Relaxed structures: SnSi2Ge3

Films of SnSi2Ge3 with (11-20) faces were cut to different thicknesses. Hydrogen caps every broken bond. The in-plane lattice was held at the bulk's, and all atoms relaxed.

SnSi2Ge3 (P3m1), relaxed in PBEsol (GPAW):
{"group": "P3m1", "cell": {"a": 4.065, "c": 9.958}, "sites": [["Ge", "1a", 0, 0, 0.0729], ["Ge", "1b", "1/3", "2/3", 0.7444], ["Ge", "1b", "1/3", "2/3", 0.9922], ["Si", "1c", "2/3", "1/3", 0.4338], ["Si", "1c", "2/3", "1/3", 0.6691], ["Sn", "1a", 0, 0, 0.3377]]}

The (11-20) surface of SnSi2Ge3 (P3m1), 4.1 Å film, hydrogen-capped, relaxed in PBEsol (GPAW):
24
Lattice="9.958 0 0 0 7.0402 0 0 0 17.8337" pbc="T T F"
H 6.049 4.948 6.465
H 9.748 6.495 6.64
H 2.746 0.607 6.698
H 6.157 1.987 6.682
H 9.557 2.784 6.709
H 3.028 4.221 6.726
Sn 6.576 5.837 7.845
Si 3.322 1.236 7.942
Si 5.661 1.196 7.866
Ge 9.191 5.813 7.932
Ge 0.086 3.53 7.994
Ge 2.527 3.501 8.021
Ge 0.086 0.01 9.84
Ge 2.527 7.021 9.813
Ge 9.191 2.293 9.902
Si 3.322 4.756 9.892
Sn 6.576 2.317 9.988
Si 5.661 4.716 9.968
H 3.028 0.7 11.107
H 2.746 4.127 11.136
H 9.557 6.304 11.125
H 9.748 2.974 11.194
H 6.157 5.507 11.152
H 6.049 1.428 11.369

The (11-20) surface of SnSi2Ge3 (P3m1), 6.1 Å film, hydrogen-capped, relaxed in PBEsol (GPAW):
30
Lattice="9.958 0 0 0 7.0402 0 0 0 19.8631" pbc="T T F"
H 6.128 4.924 6.434
H 6.064 1.992 6.619
H 9.557 2.826 6.69
H 3.052 4.176 6.728
H 9.812 6.539 6.693
H 2.664 0.568 6.777
Si 5.627 1.183 7.815
Sn 6.606 5.855 7.809
Si 3.291 1.206 7.994
Ge 0.089 3.54 7.994
Ge 2.532 3.494 8.038
Ge 9.223 5.843 7.966
Ge 0.077 0.01 9.932
Sn 6.554 2.314 9.932
Ge 9.19 2.326 9.932
Si 3.34 4.727 9.932
Si 5.686 4.731 9.932
Ge 2.546 7.028 9.932
Ge 2.532 3.494 11.825
Si 3.291 1.206 11.869
Ge 0.089 3.54 11.869
Ge 9.223 5.843 11.897
Si 5.627 1.183 12.048
Sn 6.606 5.855 12.054
H 2.664 0.568 13.086
H 3.052 4.176 13.135
H 6.064 1.992 13.244
H 9.557 2.826 13.173
H 9.812 6.539 13.17
H 6.128 4.924 13.429

The (11-20) surface of SnSi2Ge3 (P3m1), 8.1 Å film, hydrogen-capped, relaxed in PBEsol (GPAW):
36
Lattice="9.958 0 0 0 7.0402 0 0 0 21.8924" pbc="T T F"
H 6.164 4.93 6.385
H 6.019 1.989 6.577
H 9.55 2.825 6.704
H 9.823 6.545 6.707
H 2.637 0.561 6.812
H 3.082 4.176 6.765
Si 5.618 1.18 7.787
Sn 6.605 5.858 7.775
Si 3.284 1.198 8.019
Ge 0.094 3.547 8
Ge 9.224 5.849 7.977
Ge 2.53 3.489 8.061
Sn 6.574 2.325 9.887
Ge 9.209 2.337 9.948
Si 5.67 4.72 9.886
Ge 0.074 0.006 9.956
Si 3.326 4.712 9.966
Ge 2.55 7.029 9.973
Si 3.326 1.192 11.926
Ge 0.074 3.526 11.936
Ge 2.55 3.509 11.92
Ge 9.209 5.857 11.945
Si 5.67 1.2 12.007
Sn 6.574 5.845 12.006
Ge 2.53 7.009 13.832
Ge 0.094 0.026 13.892
Ge 9.224 2.329 13.916
Si 3.284 4.718 13.873
Sn 6.605 2.337 14.117
Si 5.618 4.7 14.105
H 3.082 0.656 15.127
H 2.637 4.081 15.081
H 9.823 3.025 15.185
H 9.55 6.345 15.188
H 6.019 5.509 15.315
H 6.164 1.41 15.508
